Relaxed structures: ZrTe2

The amount of Pb in ZrTe2 was varied, by putting it in place of one Zr atom in cells of 54, 27 and 12 atoms. In each cell the atoms and the lattice relaxed.

ZrTe2 (P-3m1), relaxed in r2SCAN+rVV10:
{"group": "P-3m1", "cell": {"a": 3.99, "c": 6.718}, "sites": [["Te", "2d", "1/3", "2/3", 0.7366], ["Zr", "1a", 0, 0, 0]]}

Pb substituting for Zr in ZrTe2 (P-3m1), 5.56% Pb, relaxed in r2SCAN+rVV10:
{"group": "R-3m", "cell": {"a": 12.047, "c": 40.304}, "sites": [["Pb", "3a", 0, 0, 0], ["Te", "18h", 0.0916, 0.5458, 0.7116], ["Te", "18h", 0.11, 0.22, 0.3769], ["Te", "18h", 0.1111, 0.2221, 0.7107], ["Te", "18h", 0.1111, 0.2221, 0.877], ["Te", "18h", 0.1111, 0.5555, 0.2102], ["Te", "18h", 0.1111, 0.5555, 0.877], ["Zr", "3b", 0, 0, 0.5], ["Zr", "6c", 0, 0, 0.1666], ["Zr", "6c", 0, 0, 0.3332], ["Zr", "18f", 0, 0.3336, 0], ["Zr", "18g", 0, 0.3335, 0.5]]}

Pb substituting for Zr in ZrTe2 (P-3m1), 5.56% Pb, relaxed in rVV10:
{"group": "R-3m", "cell": {"a": 12.151, "c": 40.302}, "sites": [["Pb", "3a", 0, 0, 0], ["Te", "18h", 0.0902, 0.5451, 0.7125], ["Te", "18h", 0.1101, 0.2201, 0.3776], ["Te", "18h", 0.111, 0.222, 0.8778], ["Te", "18h", 0.1111, 0.5555, 0.8777], ["Te", "18h", 0.1111, 0.2222, 0.7113], ["Te", "18h", 0.1111, 0.2222, 0.5442], ["Zr", "3b", 0, 0, 0.5], ["Zr", "6c", 0, 0, 0.1666], ["Zr", "6c", 0, 0, 0.3332], ["Zr", "18f", 0, 0.3334, 0], ["Zr", "18g", 0, 0.3336, 0.5]]}

Pb substituting for Zr in ZrTe2 (P-3m1), 11.1% Pb, relaxed in r2SCAN+rVV10:
{"group": "R-3m", "cell": {"a": 12.125, "c": 19.953}, "sites": [["Pb", "3a", 0, 0, 0], ["Te", "18h", 0.0925, 0.5462, 0.5769], ["Te", "18h", 0.1097, 0.2195, 0.2455], ["Te", "18h", 0.111, 0.5555, 0.2451], ["Zr", "6c", 0, 0, 0.3342], ["Zr", "18f", 0, 0.3355, 0]]}

Pb substituting for Zr in ZrTe2 (P-3m1), 11.1% Pb, relaxed in rVV10:
{"group": "R-3m", "cell": {"a": 12.255, "c": 19.998}, "sites": [["Pb", "3a", 0, 0, 0], ["Te", "18h", 0.0908, 0.5454, 0.5755], ["Te", "18h", 0.1096, 0.2192, 0.2445], ["Te", "18h", 0.1109, 0.5555, 0.2441], ["Zr", "6c", 0, 0, 0.3341], ["Zr", "18f", 0, 0.3355, 0]]}

Pb substituting for Zr in ZrTe2 (P-3m1), 25% Pb, relaxed in r2SCAN+rVV10:
{"group": "C2/m", "cell": {"a": 13.063, "b": 8.243, "c": 9.605, "beta": 132.08}, "sites": [["Pb", "2a", 0, 0, 0], ["Te", "4i", 0.0366, 0.5, 0.337], ["Te", "4i", 0.0439, 0, 0.3595], ["Te", "8j", 0.2213, 0.2665, 0.174], ["Zr", "2b", 0, 0.5, 0], ["Zr", "4f", 0.25, 0.25, 0.5]]}

Pb substituting for Zr in ZrTe2 (P-3m1), 25% Pb, relaxed in rVV10:
{"group": "C2/m", "cell": {"a": 13.042, "b": 8.376, "c": 9.672, "beta": 131.64}, "sites": [["Pb", "2a", 0, 0, 0], ["Te", "4i", 0.0352, 0.5, 0.337], ["Te", "4i", 0.0432, 0, 0.3619], ["Te", "8j", 0.2245, 0.2688, 0.1758], ["Zr", "2b", 0, 0.5, 0], ["Zr", "4f", 0.25, 0.25, 0.5]]}
